Relaxed structures: Ti4VGa3

In Ti4VGa3, one Ga atom in 12 (8-fold site) was replaced by Al, Cd or Sn. All runs used one cell of 32 atoms, in which the atoms and the lattice relaxed.

Ti4VGa3 (I4/mmm), relaxed in r2SCAN+SOC:
{"group": "I4/mmm", "cell": {"a": 4.38, "c": 12.784}, "sites": [["Ga", "2b", 0, 0, 0.5], ["Ga", "4e", 0, 0, 0.2424], ["Ti", "8g", 0, 0.5, 0.1221], ["V", "2a", 0, 0, 0]]}

Al substituting for Ga (8-fold site) in Ti4VGa3 (I4/mmm), 1 in 12, relaxed in r2SCAN:
{"group": "I4/mmm", "cell": {"a": 6.201, "c": 25.581}, "sites": [["Al", "2a", 0, 0, 0], ["Ga", "2b", 0, 0, 0.5], ["Ga", "4d", 0, 0.5, 0.25], ["Ga", "4e", 0, 0, 0.1276], ["Ga", "4e", 0, 0, 0.3699], ["Ga", "8g", 0, 0.5, 0.1215], ["Ti", "16m", 0.2477, 0.2477, 0.4385], ["Ti", "16m", 0.2487, 0.2487, 0.189], ["V", "4c", 0, 0.5, 0], ["V", "4e", 0, 0, 0.2502]]}

Al substituting for Ga (8-fold site) in Ti4VGa3 (I4/mmm), 1 in 12, relaxed in PBEsol:
{"group": "I4/mmm", "cell": {"a": 6.119, "c": 25.695}, "sites": [["Al", "2a", 0, 0, 0], ["Ga", "2b", 0, 0, 0.5], ["Ga", "4d", 0, 0.5, 0.25], ["Ga", "4e", 0, 0, 0.1271], ["Ga", "4e", 0, 0, 0.3701], ["Ga", "8g", 0, 0.5, 0.122], ["Ti", "16m", 0.2474, 0.2474, 0.4387], ["Ti", "16m", 0.2484, 0.2484, 0.1892], ["V", "4c", 0, 0.5, 0], ["V", "4e", 0, 0, 0.2504]]}

Al substituting for Ga (8-fold site) in Ti4VGa3 (I4/mmm), 1 in 12, relaxed in r2SCAN+SOC:
{"group": "I4/mmm", "cell": {"a": 6.201, "c": 25.577}, "sites": [["Al", "2a", 0, 0, 0], ["Ga", "2b", 0, 0, 0.5], ["Ga", "4d", 0, 0.5, 0.25], ["Ga", "4e", 0, 0, 0.1276], ["Ga", "4e", 0, 0, 0.3698], ["Ga", "8g", 0, 0.5, 0.1215], ["Ti", "16m", 0.2477, 0.2477, 0.4385], ["Ti", "16m", 0.2487, 0.2487, 0.189], ["V", "4c", 0, 0.5, 0], ["V", "4e", 0, 0, 0.2502]]}

Cd substituting for Ga (8-fold site) in Ti4VGa3 (I4/mmm), 1 in 12, relaxed in r2SCAN:
{"group": "I4/mmm", "cell": {"a": 6.25, "c": 25.422}, "sites": [["Cd", "2a", 0, 0, 0], ["Ga", "2b", 0, 0, 0.5], ["Ga", "4d", 0, 0.5, 0.25], ["Ga", "4e", 0, 0, 0.1275], ["Ga", "4e", 0, 0, 0.3684], ["Ga", "8g", 0, 0.5, 0.122], ["Ti", "16m", 0.2443, 0.2443, 0.4374], ["Ti", "16m", 0.2481, 0.2481, 0.1894], ["V", "4c", 0, 0.5, 0], ["V", "4e", 0, 0, 0.2503]]}

Cd substituting for Ga (8-fold site) in Ti4VGa3 (I4/mmm), 1 in 12, relaxed in PBEsol:
{"group": "I4/mmm", "cell": {"a": 6.202, "c": 25.233}, "sites": [["Cd", "2a", 0, 0, 0], ["Ga", "2b", 0, 0, 0.5], ["Ga", "4d", 0, 0.5, 0.25], ["Ga", "4e", 0, 0, 0.1273], ["Ga", "4e", 0, 0, 0.3685], ["Ga", "8g", 0, 0.5, 0.1222], ["Ti", "16m", 0.2443, 0.2443, 0.4376], ["Ti", "16m", 0.2479, 0.2479, 0.1896], ["V", "4c", 0, 0.5, 0], ["V", "4e", 0, 0, 0.2503]]}

Cd substituting for Ga (8-fold site) in Ti4VGa3 (I4/mmm), 1 in 12, relaxed in r2SCAN+SOC:
{"group": "I4/mmm", "cell": {"a": 6.25, "c": 25.42}, "sites": [["Cd", "2a", 0, 0, 0], ["Ga", "2b", 0, 0, 0.5], ["Ga", "4d", 0, 0.5, 0.25], ["Ga", "4e", 0, 0, 0.1275], ["Ga", "4e", 0, 0, 0.3684], ["Ga", "8g", 0, 0.5, 0.122], ["Ti", "16m", 0.2443, 0.2443, 0.4374], ["Ti", "16m", 0.2481, 0.2481, 0.1894], ["V", "4c", 0, 0.5, 0], ["V", "4e", 0, 0, 0.2503]]}

Cd substituting for Ga (8-fold site) in Ti4VGa3 (I4/mmm), 1 in 12, relaxed in HSE06:
{"group": "I4/mmm", "cell": {"a": 6.231, "c": 25.459}, "sites": [["Cd", "2a", 0, 0, 0], ["Ga", "2b", 0, 0, 0.5], ["Ga", "4d", 0, 0.5, 0.25], ["Ga", "4e", 0, 0, 0.1274], ["Ga", "4e", 0, 0, 0.3685], ["Ga", "8g", 0, 0.5, 0.122], ["Ti", "16m", 0.244, 0.244, 0.4374], ["Ti", "16m", 0.2479, 0.2479, 0.1895], ["V", "4c", 0, 0.5, 0], ["V", "4e", 0, 0, 0.2504]]}

Sn substituting for Ga (8-fold site) in Ti4VGa3 (I4/mmm), 1 in 12, relaxed in r2SCAN:
{"group": "I4/mmm", "cell": {"a": 6.203, "c": 25.837}, "sites": [["Ga", "2b", 0, 0, 0.5], ["Ga", "4d", 0, 0.5, 0.25], ["Ga", "4e", 0, 0, 0.1289], ["Ga", "4e", 0, 0, 0.3677], ["Ga", "8g", 0, 0.5, 0.1225], ["Sn", "2a", 0, 0, 0], ["Ti", "16m", 0.2433, 0.2433, 0.437], ["Ti", "16m", 0.2482, 0.2482, 0.1898], ["V", "4c", 0, 0.5, 0], ["V", "4e", 0, 0, 0.2503]]}

Sn substituting for Ga (8-fold site) in Ti4VGa3 (I4/mmm), 1 in 12, relaxed in PBEsol:
{"group": "I4/mmm", "cell": {"a": 6.149, "c": 25.703}, "sites": [["Ga", "2b", 0, 0, 0.5], ["Ga", "4d", 0, 0.5, 0.25], ["Ga", "4e", 0, 0, 0.1286], ["Ga", "4e", 0, 0, 0.3678], ["Ga", "8g", 0, 0.5, 0.1227], ["Sn", "2a", 0, 0, 0], ["Ti", "16m", 0.2431, 0.2431, 0.4372], ["Ti", "16m", 0.2479, 0.2479, 0.19], ["V", "4c", 0, 0.5, 0], ["V", "4e", 0, 0, 0.2503]]}

Sn substituting for Ga (8-fold site) in Ti4VGa3 (I4/mmm), 1 in 12, relaxed in r2SCAN+SOC:
{"group": "I4/mmm", "cell": {"a": 6.202, "c": 25.84}, "sites": [["Ga", "2b", 0, 0, 0.5], ["Ga", "4d", 0, 0.5, 0.25], ["Ga", "4e", 0, 0, 0.1289], ["Ga", "4e", 0, 0, 0.3677], ["Ga", "8g", 0, 0.5, 0.1225], ["Sn", "2a", 0, 0, 0], ["Ti", "16m", 0.2434, 0.2434, 0.437], ["Ti", "16m", 0.2481, 0.2481, 0.1898], ["V", "4c", 0, 0.5, 0], ["V", "4e", 0, 0, 0.2502]]}

Sn substituting for Ga (8-fold site) in Ti4VGa3 (I4/mmm), 1 in 12, relaxed in HSE06:
{"group": "I4/mmm", "cell": {"a": 6.194, "c": 25.76}, "sites": [["Ga", "2b", 0, 0, 0.5], ["Ga", "4d", 0, 0.5, 0.25], ["Ga", "4e", 0, 0, 0.1289], ["Ga", "4e", 0, 0, 0.3677], ["Ga", "8g", 0, 0.5, 0.1222], ["Sn", "2a", 0, 0, 0], ["Ti", "16m", 0.2435, 0.2435, 0.4373], ["Ti", "16m", 0.2479, 0.2479, 0.19], ["V", "4c", 0, 0.5, 0], ["V", "4e", 0, 0, 0.2502]]}
